Relaxed structures: Mg2Ge

In Mg2Ge, every Mg atom was replaced by Ca, Hg or Pb. Each began in the structure of Mg2Ge, and the atoms and the lattice relaxed within its symmetry.

Hg2Ge (Fm-3m), relaxed in r2SCAN (VASP):
{"group": "Fm-3m", "cell": {"a": 6.66}, "sites": [["Ge", "4a", 0, 0, 0], ["Hg", "8c", 0.25, 0.25, 0.25]]}

Hg2Ge (Fm-3m), relaxed in LDA (CP2K):
{"group": "Fm-3m", "cell": {"a": 6.507}, "sites": [["Ge", "4a", 0, 0, 0], ["Hg", "8c", 0.25, 0.25, 0.25]]}

Pb2Ge (Fm-3m), relaxed in PBE (GPAW):
{"group": "Fm-3m", "cell": {"a": 7.207}, "sites": [["Ge", "4a", 0, 0, 0], ["Pb", "8c", 0.25, 0.25, 0.25]]}

Pb2Ge (Fm-3m), relaxed in r2SCAN (VASP):
{"group": "Fm-3m", "cell": {"a": 7.153}, "sites": [["Ge", "4a", 0, 0, 0], ["Pb", "8c", 0.25, 0.25, 0.25]]}

Pb2Ge (Fm-3m), relaxed in LDA (CP2K):
{"group": "Fm-3m", "cell": {"a": 6.98}, "sites": [["Ge", "4a", 0, 0, 0], ["Pb", "8c", 0.25, 0.25, 0.25]]}
